Relaxed structures: InAl2P2As

Biaxial strain was applied to InAl2P2As in the (001) plane. Positive strain is tensile. Indices refer to the conventional cell of the ordered crystal (I-4m2). The atoms and the rest of the lattice relaxed, so that the only stress is the imposed one.

InAl2P2As (I-4m2), relaxed in revTPSS (VASP):
{"group": "I-4m2", "cell": {"a": 4.019, "c": 17.098}, "sites": [["Al", "4e", 0, 0, 0.3329], ["As", "2d", 0, 0.5, 0.75], ["In", "2a", 0, 0, 0], ["P", "4f", 0, 0.5, 0.0913]]}

InAl2P2As (I-4m2), relaxed in PBEsol+D3 (SIESTA):
{"group": "I-4m2", "cell": {"a": 4.01, "c": 17.027}, "sites": [["Al", "4e", 0, 0, 0.3333], ["As", "2d", 0, 0.5, 0.75], ["In", "2a", 0, 0, 0], ["P", "4f", 0, 0.5, 0.0905]]}

InAl2P2As (I-4m2), -3% biaxial strain in the (001) plane, relaxed in PBEsol (VASP):
{"group": "I-4m2", "cell": {"a": 3.889, "c": 17.552}, "sites": [["Al", "4e", 0, 0, 0.3333], ["As", "2d", 0, 0.5, 0.75], ["In", "2a", 0, 0, 0], ["P", "4f", 0, 0.5, 0.0903]]}

InAl2P2As (I-4m2), -3% biaxial strain in the (001) plane, relaxed in revTPSS (VASP):
{"group": "I-4m2", "cell": {"a": 3.898, "c": 17.627}, "sites": [["Al", "4e", 0, 0, 0.3329], ["As", "2d", 0, 0.5, 0.75], ["In", "2a", 0, 0, 0], ["P", "4f", 0, 0.5, 0.0911]]}

InAl2P2As (I-4m2), -3% biaxial strain in the (001) plane, relaxed in PBEsol+D3 (SIESTA):
{"group": "I-4m2", "cell": {"a": 3.89, "c": 17.567}, "sites": [["Al", "4e", 0, 0, 0.3334], ["As", "2d", 0, 0.5, 0.75], ["In", "2a", 0, 0, 0], ["P", "4f", 0, 0.5, 0.0903]]}

InAl2P2As (I-4m2), -1.5% biaxial strain in the (001) plane, relaxed in PBEsol (VASP):
{"group": "I-4m2", "cell": {"a": 3.95, "c": 17.292}, "sites": [["Al", "4e", 0, 0, 0.3333], ["As", "2d", 0, 0.5, 0.75], ["In", "2a", 0, 0, 0], ["P", "4f", 0, 0.5, 0.0904]]}

InAl2P2As (I-4m2), -1.5% biaxial strain in the (001) plane, relaxed in revTPSS (VASP):
{"group": "I-4m2", "cell": {"a": 3.959, "c": 17.367}, "sites": [["Al", "4e", 0, 0, 0.3329], ["As", "2d", 0, 0.5, 0.75], ["In", "2a", 0, 0, 0], ["P", "4f", 0, 0.5, 0.0912]]}

InAl2P2As (I-4m2), -1.5% biaxial strain in the (001) plane, relaxed in PBEsol+D3 (SIESTA):
{"group": "I-4m2", "cell": {"a": 3.95, "c": 17.302}, "sites": [["Al", "4e", 0, 0, 0.3333], ["As", "2d", 0, 0.5, 0.75], ["In", "2a", 0, 0, 0], ["P", "4f", 0, 0.5, 0.0904]]}

InAl2P2As (I-4m2), +1.5% biaxial strain in the (001) plane, relaxed in PBEsol (VASP):
{"group": "I-4m2", "cell": {"a": 4.07, "c": 16.747}, "sites": [["Al", "4e", 0, 0, 0.3333], ["As", "2d", 0, 0.5, 0.75], ["In", "2a", 0, 0, 0], ["P", "4f", 0, 0.5, 0.0907]]}

InAl2P2As (I-4m2), +1.5% biaxial strain in the (001) plane, relaxed in revTPSS (VASP):
{"group": "I-4m2", "cell": {"a": 4.079, "c": 16.819}, "sites": [["Al", "4e", 0, 0, 0.3329], ["As", "2d", 0, 0.5, 0.75], ["In", "2a", 0, 0, 0], ["P", "4f", 0, 0.5, 0.0915]]}

InAl2P2As (I-4m2), +1.5% biaxial strain in the (001) plane, relaxed in PBEsol+D3 (SIESTA):
{"group": "I-4m2", "cell": {"a": 4.07, "c": 16.742}, "sites": [["Al", "4e", 0, 0, 0.3333], ["As", "2d", 0, 0.5, 0.75], ["In", "2a", 0, 0, 0], ["P", "4f", 0, 0.5, 0.0907]]}

InAl2P2As (I-4m2), +3% biaxial strain in the (001) plane, relaxed in PBEsol (VASP):
{"group": "I-4m2", "cell": {"a": 4.13, "c": 16.459}, "sites": [["Al", "4e", 0, 0, 0.3333], ["As", "2d", 0, 0.5, 0.75], ["In", "2a", 0, 0, 0], ["P", "4f", 0, 0.5, 0.0909]]}

InAl2P2As (I-4m2), +3% biaxial strain in the (001) plane, relaxed in revTPSS (VASP):
{"group": "I-4m2", "cell": {"a": 4.14, "c": 16.527}, "sites": [["Al", "4e", 0, 0, 0.3328], ["As", "2d", 0, 0.5, 0.75], ["In", "2a", 0, 0, 0], ["P", "4f", 0, 0.5, 0.0917]]}

InAl2P2As (I-4m2), +3% biaxial strain in the (001) plane, relaxed in PBEsol+D3 (SIESTA):
{"group": "I-4m2", "cell": {"a": 4.13, "c": 16.444}, "sites": [["Al", "4e", 0, 0, 0.3332], ["As", "2d", 0, 0.5, 0.75], ["In", "2a", 0, 0, 0], ["P", "4f", 0, 0.5, 0.0909]]}

InAl2P2As (I-4m2), +3% biaxial strain in the (001) plane, other dimensions held, relaxed in PBEsol (VASP):
{"group": "I-4m2", "cell": {"a": 4.13, "c": 17.024}, "sites": [["Al", "4e", 0, 0, 0.3333], ["As", "2d", 0, 0.5, 0.75], ["In", "2a", 0, 0, 0], ["P", "4f", 0, 0.5, 0.0905]]}

InAl2P2As (I-4m2), +3% biaxial strain in the (001) plane, other dimensions held, relaxed in revTPSS (VASP):
{"group": "I-4m2", "cell": {"a": 4.14, "c": 17.098}, "sites": [["Al", "4e", 0, 0, 0.3329], ["As", "2d", 0, 0.5, 0.75], ["In", "2a", 0, 0, 0], ["P", "4f", 0, 0.5, 0.0913]]}

InAl2P2As (I-4m2), +3% biaxial strain in the (001) plane, other dimensions held, relaxed in PBEsol+D3 (SIESTA):
{"group": "I-4m2", "cell": {"a": 4.13, "c": 17.027}, "sites": [["Al", "4e", 0, 0, 0.3333], ["As", "2d", 0, 0.5, 0.75], ["In", "2a", 0, 0, 0], ["P", "4f", 0, 0.5, 0.0905]]}
